ThZr3N4S2 (Cm)

This crystal was modelled from Th2N2S (P-3m1) by replacing 75% of the Th by Hf in an ordered pattern, then replacing Hf by Zr.

How was it computed?
The geometry is from r2SCAN (our DFT code, 500 eV cutoff) under symmetry constraints. Single-point runs followed with the hybrid HSE06 (our DFT code). Values from PBEsol (our DFT code) follow a separate relaxation.

Computing times, on virtual CPUs of a shared Intel Xeon (Granite Rapids) server
Method | k-points | One run
r2SCAN (our DFT code) | 7×4×7 | 4.3 min on 1 CPU
r2SCAN (VASP) | 7×4×7 | not given
PBEsol (our DFT code) | 7×4×7 | 2.3 min on 1 CPU
r2SCAN+rVV10 (our DFT code) | 7×4×7 | 5.5 min on 2 CPUs
HSE06 (our DFT code) | 4×3×4 | 10 min on 1 CPU
One run is the wall time to compute the 10-atom cell from scratch, at fixed geometry with those k-points, plus any analysis of its bands, orbitals and charges, which differs between methods.

Spin-orbit coupling is left out of the properties listed below, though the crystal holds Th. The formation energy's elemental references include the S8 molecule.

What does the calculation predict?
Property | r2SCAN | HSE06 | PBEsol
Band gap (eV) | 1.30 | 1.82 | 0.96
Formation energy (eV/atom) | −2.016 | n/a | −1.850
Volume per atom (Å³) | 15.83 | n/a | 15.38
Harmonic-mean electron mass (m_e) | 0.501 | n/a | 0.489
Harmonic-mean hole mass (m_e) | 0.55 | n/a | 0.52

In r2SCAN the gap is indirect; the valence edge is mainly N p; the conduction edge is mainly Zr d.

What is known of its stability?
At 0 K, the machine-learned potential MACE-MPA-0+D3(BJ) finds no imaginary vibration in a supercell of 40 atoms.

Where are the atoms?
The crystal is monoclinic (Cm). Its primitive cell in extended XYZ format, in Å:
10
Lattice="-3.7376 0 0 0 6.4482 -0.0179 1.8688 -3.2062 -6.5586" pbc="T T T"
N -1.869 -1.094 -2.329
N 0 2.175 -2.403
N 0 4.419 -4.115
N -1.869 0.97 -4.103
S 0 0.12 -0.077
S -1.869 3.132 -0.062
Zr 0 4.292 -1.974
Zr -1.869 1.092 -1.961
Zr -1.869 -1.064 -4.499
Th 0 2.15 -4.791